Tetragonal CuInGa4Se8 from first principles

The starting structure is a calculated one, made by putting other elements into a structure from the Materials Project or the Crystallography Open Database and relaxing it with the learned potential PET-OMat.

The geometry is from r2SCAN (our DFT code, 500 eV cutoff) under symmetry constraints. Single-point runs followed with the hybrid HSE06 (VASP).

Computing times, on virtual CPUs of a shared AMD EPYC server
Method | k-points | One run
r2SCAN (our DFT code) | 5×5×2 | 1.8 min on 1 CPU
r2SCAN+rVV10 (our DFT code) | 5×5×2 | 45 s on 2 CPUs
HSE06 (VASP) | 3×3×1 | not given
Hartree-Fock (our DFT code) | 3×3×1 | 2.8 min on 1 CPU
One run is the wall time to compute the 14-atom cell from scratch, at fixed geometry with those k-points, plus any analysis of its bands, orbitals and charges, which differs between methods.

For the thermal conductivity, force constants were fitted to randomly displaced supercells, with k-meshes of their own, for the phonons' Boltzmann equation with three-phonon, four-phonon and isotope scattering. The crystal is perfect, ordered and at its 0 K volume, and conduction and scattering by electrons are left out. With r2SCAN or PBEsol, half of about 90 measured crystals came within a fifth and nine in ten within a factor of 2, not counting the softest and most anharmonic, for which no value is given. A random alloy can conduct several times less than an ordered one, and tens of times less if its masses differ widely. A learned potential lacks long-range dipole forces, and is typically 10 to 25% from DFT.

The crystal is tetragonal (P-42m). Its primitive cell in extended XYZ format, in Å:
14
Lattice="5.4896 0 0 0 5.4896 0 0 0 11.4574" pbc="T T T"
Cu 0 0 0
Ga 0 2.745 2.725
Ga 2.745 0 8.733
Ga 0 2.745 8.733
Ga 2.745 0 2.725
Se 1.228 1.228 4.26
Se 1.228 4.262 7.197
Se 4.262 4.262 4.26
Se 4.262 1.228 7.197
Se 1.432 1.432 10.136
Se 1.432 4.057 1.322
Se 4.057 4.057 10.136
Se 4.057 1.432 1.322
In 2.745 2.745 5.729

Method | Band gap (eV) | Formation energy (eV/atom) | Volume per atom (Å³) | Mean lattice thermal conductivity at 300 K (W/(m K))
r2SCAN | 0.69 | −0.659 | 24.66 | 6.30
HSE06 | 1.36 | n/a | n/a | n/a

In r2SCAN the valence edge is mainly Se p and Cu d. Hartree-Fock typically makes a semiconductor's gap 5.9 eV too wide. Hartree-Fock in our DFT code disagrees on the band gap, giving 7.68 eV. LDA in the program GPAW disagrees on the band gap, giving 0.24 eV.

At 0 K, r2SCAN finds no imaginary vibration at the zone centre.